Relaxed structures: TiO2

In TiO2, every Ti atom was replaced by Sn or Hf. Each began in the structure of TiO2, and the atoms and the lattice relaxed within its symmetry.

SnO2 (I41/amd), relaxed in PBE (VASP):
{"group": "I4_1/amd", "origin": 2, "cell": {"a": 4.056, "c": 10.378}, "sites": [["O", "8e", 0, 0.25, 0.0774], ["Sn", "4a", 0, 0.25, 0.875]]}

SnO2 (I41/amd), relaxed in WC (GPAW):
{"group": "I4_1/amd", "origin": 2, "cell": {"a": 4.006, "c": 10.229}, "sites": [["O", "8e", 0, 0.25, 0.078], ["Sn", "4a", 0, 0.25, 0.875]]}

SnO2 (I41/amd), relaxed in r2SCAN (VASP):
{"group": "I4_1/amd", "origin": 2, "cell": {"a": 4.001, "c": 10.187}, "sites": [["O", "8e", 0, 0.25, 0.0789], ["Sn", "4a", 0, 0.25, 0.875]]}

HfO2 (I41/amd), relaxed in WC (GPAW):
{"group": "I4_1/amd", "origin": 2, "cell": {"a": 3.998, "c": 10.513}, "sites": [["Hf", "4b", 0, 0.25, 0.375], ["O", "8e", 0, 0.25, 0.1726]]}

SnO2 (I41/amd), held on the lattice of TiO2, relaxed in PBE (VASP):
{"group": "I4_1/amd", "origin": 2, "cell": {"a": 3.803, "c": 9.712}, "sites": [["O", "8e", 0, 0.25, 0.1648], ["Sn", "4b", 0, 0.25, 0.375]]}

SnO2 (I41/amd), held on the lattice of TiO2, relaxed in WC (GPAW):
{"group": "I4_1/amd", "origin": 2, "cell": {"a": 3.78, "c": 9.57}, "sites": [["O", "8e", 0, 0.25, 0.1637], ["Sn", "4b", 0, 0.25, 0.375]]}
